Relaxed structures: MgZn2O3

In MgZn2O3, every Mg atom was replaced by Ca or Sn. Each began in the structure of MgZn2O3, and the atoms and the lattice relaxed within its symmetry.

CaZn2O3 (I4/mmm), unstable to distortion according to a learned potential, relaxed in PBEsol (Quantum ESPRESSO):
{"group": "I4/mmm", "cell": {"a": 3.206, "c": 12.918}, "sites": [["Ca", "2a", 0, 0, 0], ["O", "2b", 0, 0, 0.5], ["O", "4e", 0, 0, 0.175], ["Zn", "4e", 0, 0, 0.3296]]}

SnZn2O3 (I4/mmm), unstable to distortion according to a learned potential, relaxed in r2SCAN (VASP):
{"group": "I4/mmm", "cell": {"a": 3.32, "c": 13.415}, "sites": [["O", "2b", 0, 0, 0.5], ["O", "4e", 0, 0, 0.1777], ["Sn", "2a", 0, 0, 0], ["Zn", "4e", 0, 0, 0.3259]]}
